Relaxed structures: Mg2LaCo9

One point defect at a time was put into Mg2LaCo9: Mg vacancy; La-on-Mg antisite; Co vacancy (12-fold site). The perfect cell has 36 atoms. Its lattice was held, and the atoms relaxed.

Mg2LaCo9 (C2/m), spin-polarized, relaxed in PBEsol:
{"group": "C2/m", "cell": {"a": 8.408, "b": 4.854, "c": 8.289, "beta": 109.76}, "sites": [["Co", "2d", 0, 0.5, 0.5], ["Co", "4i", 0.0895, 0.5, 0.2573], ["Co", "4i", 0.1637, 0.5, 0.9915], ["Co", "8j", 0.1662, 0.2443, 0.7427], ["La", "2a", 0, 0, 0], ["Mg", "4i", 0.1441, 0, 0.4322]]}

A neutral Mg vacancy in Mg2LaCo9 (C2/m), 36-atom cell, spin-polarized, relaxed in PBEsol:
35
Lattice="0 2.8026 -7.8004 0 8.4077 0 7.2813 4.2039 0" pbc="T T T"
La 0 2.799 -7.706
Co 0 5.609 -7.725
Co 4.854 5.606 -7.74
Co 2.428 9.81 -7.74
Co 1.233 4.907 -5.79
Co 3.59 4.875 -5.79
Co 4.843 7.021 -5.794
Co 0 7.066 -5.783
Co 1.206 9.091 -5.791
Co 3.691 9.079 -5.79
Co 6.048 9.111 -5.79
Co 2.438 11.225 -5.794
Co 6.075 13.295 -5.791
Mg 2.427 7.007 -4.423
Mg 4.854 11.211 -4.423
Co 0 5.649 -3.899
Co 4.818 5.583 -3.902
Co 2.463 9.787 -3.902
Mg 2.335 4.15 -3.408
Mg 4.946 8.354 -3.408
Mg 0 8.509 -3.391
Co 1.181 2.115 -1.996
Co 0 4.17 -2.006
Co 4.856 4.173 -2.01
Co 1.236 6.331 -2.008
Co 3.613 6.318 -2.019
Co 6.101 6.319 -1.996
Co 2.425 8.376 -2.01
Co 3.668 10.522 -2.019
Co 6.045 10.534 -2.008
Co 0 5.6 -0.066
Co 4.867 5.605 -0.067
Co 2.415 9.809 -0.067
La 2.43 4.206 -0.013
La 4.851 8.41 -0.013

A neutral Mg vacancy in Mg2LaCo9 (C2/m), 36-atom cell, spin-polarized, relaxed in r2SCAN:
35
Lattice="0 2.8662 -7.7995 0 8.5987 0 7.4467 4.2993 0" pbc="T T T"
Co 2.429 10.01 -7.768
Co 5.017 14.31 -7.768
La 0 2.914 -7.556
Co 3.605 4.957 -5.788
Co 1.232 5.073 -5.812
Co 4.911 7.13 -5.813
Co 0 7.294 -5.772
Co 1.288 9.314 -5.782
Co 3.841 9.257 -5.788
Co 6.215 9.373 -5.812
Co 2.536 11.43 -5.813
Co 6.159 13.613 -5.782
Mg 2.466 7.175 -4.39
Mg 4.98 11.474 -4.39
Co 4.868 5.702 -3.891
Co 0 5.782 -3.906
Co 2.579 10.001 -3.891
Mg 2.381 4.23 -3.452
Mg 5.065 8.53 -3.452
Mg 0 8.687 -3.382
Co 0 4.17 -2.067
Co 1.254 2.116 -2.008
Co 4.962 4.287 -1.981
Co 1.225 6.443 -1.987
Co 6.193 6.416 -2.008
Co 3.635 6.476 -2.027
Co 2.485 8.586 -1.981
Co 6.222 10.742 -1.987
Co 3.812 10.776 -2.027
Co 0 2.944 -0.007
La 2.477 4.302 -0.037
Co 0 5.773 -0.002
Co 4.937 5.752 -0.049
La 4.97 8.601 -0.037
Co 2.51 10.052 -0.049

A neutral La-on-Mg antisite in Mg2LaCo9 (C2/m), 36-atom cell, spin-polarized, relaxed in PBEsol:
36
Lattice="0 2.8026 -7.8004 0 8.4077 0 7.2813 4.2039 0" pbc="T T T"
La 2.424 7.005 -7.791
La 4.857 11.209 -7.791
Co 0 5.603 -7.739
Co 4.845 5.598 -7.74
Co 2.437 9.802 -7.74
Co 3.599 4.879 -5.78
Co 1.273 4.97 -5.824
Co 4.768 7.02 -5.825
Co 0 7.055 -5.786
Co 1.243 9.026 -5.828
Co 3.682 9.083 -5.78
Co 6.009 9.174 -5.824
Co 2.513 11.224 -5.825
Co 6.038 13.23 -5.828
La 0 2.808 -4.543
Mg 2.43 7.005 -4.407
Mg 4.852 11.209 -4.407
Co 4.786 5.565 -3.889
Co 0 5.687 -3.892
Co 2.496 9.769 -3.889
Mg 0 8.345 -3.356
Mg 2.482 4.236 -3.33
Mg 4.799 8.44 -3.33
Co 1.2 2.115 -1.975
Co 0 4.192 -1.963
Co 4.867 4.172 -2.002
Co 1.25 6.308 -2.005
Co 3.625 6.333 -1.994
Co 6.081 6.319 -1.975
Co 2.414 8.376 -2.002
Co 3.657 10.537 -1.994
Co 6.032 10.512 -2.005
Co 0 5.64 -0.056
Co 4.845 5.592 -0.052
La 0 8.409 -0.089
Co 2.436 9.796 -0.052

A neutral La-on-Mg antisite in Mg2LaCo9 (C2/m), 36-atom cell, spin-polarized, relaxed in r2SCAN:
36
Lattice="0 2.8662 -7.7995 0 8.5987 0 7.4467 4.2993 0" pbc="T T T"
Co 2.461 4.281 -7.774
La 2.495 7.167 -7.766
Co 0 8.643 -7.781
Co 4.986 8.58 -7.774
Co 2.484 10.019 -7.796
La 4.952 11.466 -7.766
Co 4.963 14.318 -7.796
Co 3.677 4.987 -5.793
Co 1.285 5.118 -5.829
Co 4.859 7.147 -5.824
Co 0 7.22 -5.814
Co 1.303 9.232 -5.823
Co 3.77 9.286 -5.793
Co 6.162 9.417 -5.829
Co 2.588 11.446 -5.824
Co 6.143 13.532 -5.823
La 0 2.881 -4.559
Mg 2.49 7.16 -4.359
Mg 4.957 11.459 -4.359
Co 4.906 5.689 -3.888
Co 0 5.814 -3.903
Co 2.54 9.989 -3.888
Mg 2.545 4.333 -3.362
Mg 0 8.527 -3.412
Mg 4.902 8.632 -3.362
Co 1.249 2.164 -1.978
Co 4.961 4.268 -2.001
Co 1.277 6.441 -2.006
Co 3.72 6.46 -1.961
Co 6.197 6.464 -1.978
Co 2.485 8.567 -2.001
Co 6.17 10.74 -2.006
Co 3.726 10.759 -1.961
Co 0 4.324 -1.94
La 0 8.595 -0.151
Co 0 2.897 -0.013

A neutral Co vacancy (12-fold site) in Mg2LaCo9 (C2/m), 36-atom cell, spin-polarized, relaxed in PBEsol:
35
Lattice="0 2.8026 -7.8004 0 8.4077 0 7.2813 4.2039 0" pbc="T T T"
Co 2.428 9.815 -7.741
Co 7.28 9.815 -7.741
Co 1.217 4.872 -5.808
Co 0.025 7.032 -5.804
Co 1.21 9.076 -5.808
Co 3.678 9.12 -5.807
Co 6.03 9.12 -5.807
Co 2.403 11.236 -5.804
Co 3.611 4.883 -5.75
Co 4.854 7.03 -5.746
Co 6.098 13.291 -5.75
Mg 2.428 7.005 -4.433
Mg 7.28 7.005 -4.433
Mg 4.854 11.213 -4.445
Co 0.009 5.598 -3.907
Co 4.854 5.623 -3.862
Co 2.418 9.802 -3.907
Mg 2.424 4.204 -3.37
Mg 0.003 8.408 -3.37
Mg 4.854 8.411 -3.37
Co 3.66 10.523 -2.056
Co 6.049 10.523 -2.056
Co 1.172 2.094 -2
Co 0.031 4.17 -2.002
Co 4.854 4.169 -2.047
Co 1.256 6.298 -2
Co 3.616 6.352 -1.993
Co 6.092 6.352 -1.993
Co 2.396 8.373 -2.002
Co 0.305 5.42 -0.051
Co 4.854 5.958 -0.052
Co 2.122 9.624 -0.051
La 2.73 4.026 0
La 4.854 8.769 -0.003
La 6.979 12.434 0

A neutral Co vacancy (12-fold site) in Mg2LaCo9 (C2/m), 36-atom cell, spin-polarized, relaxed in r2SCAN:
35
Lattice="0 2.8662 -7.7995 0 8.5987 0 7.4467 4.2993 0" pbc="T T T"
Co 0.018 5.734 -7.794
La 2.886 6.948 -7.799
La 7.043 6.948 -7.799
Co 2.465 10.033 -7.794
Co 1.254 4.996 -5.819
Co 0.001 7.18 -5.819
Co 1.228 9.295 -5.819
Co 3.742 9.303 -5.812
Co 6.187 9.303 -5.812
Co 2.482 11.479 -5.819
Co 3.679 4.99 -5.699
Co 4.964 7.197 -5.665
Co 6.25 13.589 -5.699
Mg 4.964 11.446 -4.463
Mg 0.017 2.87 -4.408
Mg 2.465 7.17 -4.408
Co 0.026 5.715 -3.941
Co 2.456 10.014 -3.941
Co 4.964 5.778 -3.828
Mg 2.479 4.296 -3.376
Mg 0.003 8.595 -3.376
Mg 4.964 8.616 -3.363
Co 4.964 4.249 -2.095
Co 3.76 10.78 -2.096
Co 6.169 10.78 -2.096
Co 1.232 2.123 -2.004
Co 0.038 4.287 -2.005
Co 1.25 6.423 -2.004
Co 3.699 6.502 -1.968
Co 6.23 6.502 -1.968
Co 2.444 8.586 -2.005
Co 0.391 5.499 -0.024
Co 4.964 6.174 -0.014
La 4.964 9.061 -0.002
Co 2.092 9.799 -0.024
